Relaxed structures: Sc3InAl2N6

One point defect at a time was put into Sc3InAl2N6: Al vacancy; In-on-Al antisite; Al-on-Sc antisite (site 2 of 2). The perfect cell has 48 atoms. Its lattice was held, and the atoms relaxed.

A neutral Al vacancy in Sc3InAl2N6 (P-3m1), 48-atom cell, spin-polarized, relaxed in r2SCAN (VASP):
{"group": "P3m1", "cell": {"a": 6.234, "c": 15.123}, "sites": [["Al", "1c", "2/3", "1/3", 0.3416], ["Al", "3d", 0.1646, 0.3292, 0.3393], ["Al", "3d", 0.5003, 0.0006, 0.6614], ["In", "1b", "1/3", "2/3", 0.999], ["In", "3d", 0.332, 0.166, 0.9991], ["N", "1a", 0, 0, 0.4143], ["N", "1a", 0, 0, 0.9056], ["N", "1b", "1/3", "2/3", 0.2643], ["N", "1b", "1/3", "2/3", 0.7357], ["N", "1c", "2/3", "1/3", 0.0927], ["N", "1c", "2/3", "1/3", 0.5867], ["N", "3d", 0.0033, 0.5017, 0.9081], ["N", "3d", 0.1666, 0.3332, 0.0925], ["N", "3d", 0.1777, 0.3554, 0.5843], ["N", "3d", 0.3317, 0.1658, 0.2647], ["N", "3d", 0.3557, 0.1779, 0.7383], ["N", "3d", 0.5014, 0.0027, 0.4123], ["Sc", "1a", 0, 0, 0.1766], ["Sc", "1b", "1/3", "2/3", 0.4942], ["Sc", "1c", "2/3", "1/3", 0.8282], ["Sc", "3d", 0.1638, 0.3275, 0.816], ["Sc", "3d", 0.3279, 0.1639, 0.5062], ["Sc", "3d", 0.5001, 0.0001, 0.1776]]}

A neutral Al vacancy in Sc3InAl2N6 (P-3m1), 48-atom cell, spin-polarized, relaxed in PBEsol (VASP) (doubtful):
{"group": "P3m1", "cell": {"a": 6.216, "c": 15.033}, "sites": [["Al", "1c", "2/3", "1/3", 0.3422], ["Al", "3d", 0.165, 0.3301, 0.34], ["Al", "3d", 0.5003, 0.0006, 0.6609], ["In", "1b", "1/3", "2/3", 0.9994], ["In", "3d", 0.3319, 0.1659, 0.9991], ["N", "1a", 0, 0, 0.4146], ["N", "1a", 0, 0, 0.9051], ["N", "1b", "1/3", "2/3", 0.2636], ["N", "1b", "1/3", "2/3", 0.7355], ["N", "1c", "2/3", "1/3", 0.0932], ["N", "1c", "2/3", "1/3", 0.5864], ["N", "3d", 0.0045, 0.5022, 0.9076], ["N", "3d", 0.1665, 0.3329, 0.0933], ["N", "3d", 0.1769, 0.3538, 0.5832], ["N", "3d", 0.3319, 0.1659, 0.2642], ["N", "3d", 0.3555, 0.1777, 0.7389], ["N", "3d", 0.5013, 0.0027, 0.4122], ["Sc", "1a", 0, 0, 0.1771], ["Sc", "1b", "1/3", "2/3", 0.4956], ["Sc", "1c", "2/3", "1/3", 0.8281], ["Sc", "3d", 0.1634, 0.3268, 0.815], ["Sc", "3d", 0.3267, 0.1633, 0.5069], ["Sc", "3d", 0.5001, 0.0002, 0.1779]]}

A neutral In-on-Al antisite in Sc3InAl2N6 (P-3m1), 48-atom cell, relaxed in r2SCAN (VASP):
{"group": "P3m1", "cell": {"a": 6.234, "c": 15.123}, "sites": [["Al", "1c", "2/3", "1/3", 0.3377], ["Al", "3d", 0, 0.5, 0.6614], ["Al", "3d", 0.1664, 0.3328, 0.3373], ["In", "1a", 0, 0, 0.6615], ["In", "1b", "1/3", "2/3", 0.0017], ["In", "3d", 0.3331, 0.1665, 0.001], ["N", "1a", 0, 0, 0.4125], ["N", "1a", 0, 0, 0.9076], ["N", "1b", "1/3", "2/3", 0.2638], ["N", "1b", "1/3", "2/3", 0.7367], ["N", "1c", "2/3", "1/3", 0.0931], ["N", "1c", "2/3", "1/3", 0.5861], ["N", "3d", 0.0024, 0.5012, 0.91], ["N", "3d", 0.1664, 0.3329, 0.0929], ["N", "3d", 0.175, 0.35, 0.583], ["N", "3d", 0.3325, 0.1662, 0.2636], ["N", "3d", 0.35, 0.175, 0.7398], ["N", "3d", 0.5014, 0.0028, 0.4107], ["Sc", "1a", 0, 0, 0.177], ["Sc", "1b", "1/3", "2/3", 0.4965], ["Sc", "1c", "2/3", "1/3", 0.8264], ["Sc", "3d", 0.1676, 0.3352, 0.8249], ["Sc", "3d", 0.3352, 0.1676, 0.498], ["Sc", "3d", 0.5001, 0.0002, 0.1771]]}

A neutral In-on-Al antisite in Sc3InAl2N6 (P-3m1), 48-atom cell, relaxed in PBEsol (VASP):
{"group": "P3m1", "cell": {"a": 6.216, "c": 15.033}, "sites": [["Al", "1c", "2/3", "1/3", 0.3377], ["Al", "3d", 0.1664, 0.3327, 0.3372], ["Al", "3d", 0.5, 0, 0.6615], ["In", "1a", 0, 0, 0.6615], ["In", "1b", "1/3", "2/3", 0.0018], ["In", "3d", 0.333, 0.1665, 0.001], ["N", "1a", 0, 0, 0.413], ["N", "1a", 0, 0, 0.9069], ["N", "1b", "1/3", "2/3", 0.2632], ["N", "1b", "1/3", "2/3", 0.7372], ["N", "1c", "2/3", "1/3", 0.0936], ["N", "1c", "2/3", "1/3", 0.5857], ["N", "3d", 0.0026, 0.5013, 0.9095], ["N", "3d", 0.1664, 0.3328, 0.0934], ["N", "3d", 0.1751, 0.3501, 0.5825], ["N", "3d", 0.3325, 0.1662, 0.263], ["N", "3d", 0.3502, 0.1751, 0.7404], ["N", "3d", 0.5014, 0.0028, 0.4112], ["Sc", "1a", 0, 0, 0.1769], ["Sc", "1b", "1/3", "2/3", 0.4961], ["Sc", "1c", "2/3", "1/3", 0.8269], ["Sc", "3d", 0.1675, 0.335, 0.8249], ["Sc", "3d", 0.335, 0.1675, 0.4982], ["Sc", "3d", 0.5001, 0.0002, 0.177]]}

A neutral Al-on-Sc antisite (site 2 of 2) in Sc3InAl2N6 (P-3m1), 48-atom cell, relaxed in r2SCAN (VASP):
{"group": "P-3m1", "cell": {"a": 6.234, "c": 15.123}, "sites": [["Al", "1b", 0, 0, 0.5], ["Al", "2d", "1/3", "2/3", 0.3367], ["Al", "6i", 0.1638, 0.3275, 0.6588], ["In", "1a", 0, 0, 0], ["In", "3e", 0, 0.5, 0], ["N", "2c", 0, 0, 0.264], ["N", "2d", "1/3", "2/3", 0.0923], ["N", "2d", "1/3", "2/3", 0.5859], ["N", "6i", 0.0029, 0.5015, 0.266], ["N", "6i", 0.1594, 0.3187, 0.4157], ["N", "6i", 0.167, 0.3341, 0.907], ["Sc", "2d", "1/3", "2/3", 0.8204], ["Sc", "3f", 0, 0.5, 0.5], ["Sc", "6i", 0.1663, 0.3327, 0.1774]]}

A neutral Al-on-Sc antisite (site 2 of 2) in Sc3InAl2N6 (P-3m1), 48-atom cell, relaxed in PBEsol (VASP):
{"group": "P-3m1", "cell": {"a": 6.216, "c": 15.033}, "sites": [["Al", "1b", 0, 0, 0.5], ["Al", "2d", "1/3", "2/3", 0.3371], ["Al", "6i", 0.1642, 0.3284, 0.6593], ["In", "1a", 0, 0, 0], ["In", "3e", 0, 0.5, 0], ["N", "2c", 0, 0, 0.2632], ["N", "2d", "1/3", "2/3", 0.0928], ["N", "2d", "1/3", "2/3", 0.5854], ["N", "6i", 0.0023, 0.5012, 0.2653], ["N", "6i", 0.16, 0.32, 0.4158], ["N", "6i", 0.167, 0.334, 0.9065], ["Sc", "2d", "1/3", "2/3", 0.8208], ["Sc", "3f", 0, 0.5, 0.5], ["Sc", "6i", 0.1664, 0.3327, 0.1772]]}
